Relaxed structures: Sr2AuSb

In Sr2AuSb, every Sb atom was replaced by P, As or Bi. Each began in the structure of Sr2AuSb, and the atoms and the lattice relaxed within its symmetry.

Sr2AuSb (Fm-3m), relaxed in LDA (Quantum ESPRESSO):
{"group": "Fm-3m", "cell": {"a": 7.65}, "sites": [["Au", "4a", 0, 0, 0], ["Sb", "4b", 0, 0, 0.5], ["Sr", "8c", 0.25, 0.25, 0.25]]}

Sr2AuP (Fm-3m), relaxed in LDA (Quantum ESPRESSO):
{"group": "Fm-3m", "cell": {"a": 7.311}, "sites": [["Au", "4a", 0, 0, 0], ["P", "4b", 0, 0, 0.5], ["Sr", "8c", 0.25, 0.25, 0.25]]}

Sr2AuP (Fm-3m), relaxed in TM (VASP):
{"group": "Fm-3m", "cell": {"a": 7.457}, "sites": [["Au", "4a", 0, 0, 0], ["P", "4b", 0, 0, 0.5], ["Sr", "8c", 0.25, 0.25, 0.25]]}

Sr2AuAs (Fm-3m), relaxed in TM (VASP):
{"group": "Fm-3m", "cell": {"a": 7.553}, "sites": [["As", "4b", 0, 0, 0.5], ["Au", "4a", 0, 0, 0], ["Sr", "8c", 0.25, 0.25, 0.25]]}

Sr2AuBi (Fm-3m), relaxed in TM (VASP):
{"group": "Fm-3m", "cell": {"a": 7.891}, "sites": [["Au", "4a", 0, 0, 0], ["Bi", "4b", 0, 0, 0.5], ["Sr", "8c", 0.25, 0.25, 0.25]]}

Sr2AuBi (Fm-3m), held on the lattice of Sr2AuSb, relaxed in TM (VASP):
{"group": "Fm-3m", "cell": {"a": 7.805}, "sites": [["Au", "4a", 0, 0, 0], ["Bi", "4b", 0, 0, 0.5], ["Sr", "8c", 0.25, 0.25, 0.25]]}
